Relaxed structures: CaTlSeBr

Superlattices of CaTlSeBr and PbTlSeBr were built with (0001) interfaces. Each has n planes of Ca and then n of Pb, and n was varied. Indices refer to the conventional cell of the ordered crystal (R3m). Each stands free: its atoms and lattice relaxed, so the two kinds of layer share one in-plane lattice. The two pure crystals are given unstrained, in the same structure.

CaTlSeBr (R3m), relaxed in rev-vdW-DF2 (VASP):
{"group": "R3m", "cell": {"a": 4.233, "c": 24.129}, "sites": [["Br", "3a", 0, 0, 0.7881], ["Ca", "3a", 0, 0, 0.1918], ["Se", "3a", 0, 0, 0.59], ["Tl", "3a", 0, 0, 0.003]]}

CaPbTl2Se2Br2 (R3m), 1 + 1 superlattice, relaxed in rev-vdW-DF2 (VASP):
{"group": "R3m", "cell": {"a": 4.304, "c": 47.919}, "sites": [["Br", "3a", 0, 0, 0.1065], ["Br", "3a", 0, 0, 0.6108], ["Ca", "3a", 0, 0, 0.4038], ["Pb", "3a", 0, 0, 0.9039], ["Se", "3a", 0, 0, 0.202], ["Se", "3a", 0, 0, 0.706], ["Tl", "3a", 0, 0, 0.4955], ["Tl", "3a", 0, 0, 0.9986]]}

CaPbTl2Se2Br2 (R3m), 2 + 2 superlattice, relaxed in r2SCAN+rVV10 (VASP):
{"group": "R3m", "cell": {"a": 4.287, "c": 95.648}, "sites": [["Br", "3a", 0, 0, 0.1972], ["Br", "3a", 0, 0, 0.4452], ["Br", "3a", 0, 0, 0.6941], ["Br", "3a", 0, 0, 0.946], ["Ca", "3a", 0, 0, 0.2975], ["Ca", "3a", 0, 0, 0.5487], ["Pb", "3a", 0, 0, 0.0474], ["Pb", "3a", 0, 0, 0.7986], ["Se", "3a", 0, 0, 0.1496], ["Se", "3a", 0, 0, 0.3984], ["Se", "3a", 0, 0, 0.6465], ["Se", "3a", 0, 0, 0.8977], ["Tl", "3a", 0, 0, 0.0002], ["Tl", "3a", 0, 0, 0.2514], ["Tl", "3a", 0, 0, 0.5028], ["Tl", "3a", 0, 0, 0.7516]]}

CaPbTl2Se2Br2 (R3m), 2 + 2 superlattice, relaxed in rev-vdW-DF2 (VASP):
{"group": "R3m", "cell": {"a": 4.303, "c": 95.809}, "sites": [["Br", "3a", 0, 0, 0.1974], ["Br", "3a", 0, 0, 0.4452], ["Br", "3a", 0, 0, 0.6939], ["Br", "3a", 0, 0, 0.9461], ["Ca", "3a", 0, 0, 0.2974], ["Ca", "3a", 0, 0, 0.5488], ["Pb", "3a", 0, 0, 0.0474], ["Pb", "3a", 0, 0, 0.7987], ["Se", "3a", 0, 0, 0.1496], ["Se", "3a", 0, 0, 0.3983], ["Se", "3a", 0, 0, 0.6463], ["Se", "3a", 0, 0, 0.8977], ["Tl", "3a", 0, 0, 0.0001], ["Tl", "3a", 0, 0, 0.2514], ["Tl", "3a", 0, 0, 0.5029], ["Tl", "3a", 0, 0, 0.7516]]}

PbTlSeBr (R3m), relaxed in rev-vdW-DF2 (VASP):
{"group": "R3m", "cell": {"a": 4.363, "c": 23.858}, "sites": [["Br", "3a", 0, 0, 0.7745], ["Pb", "3a", 0, 0, 0.1935], ["Se", "3a", 0, 0, 0.5933], ["Tl", "3a", 0, 0, 0.0114]]}
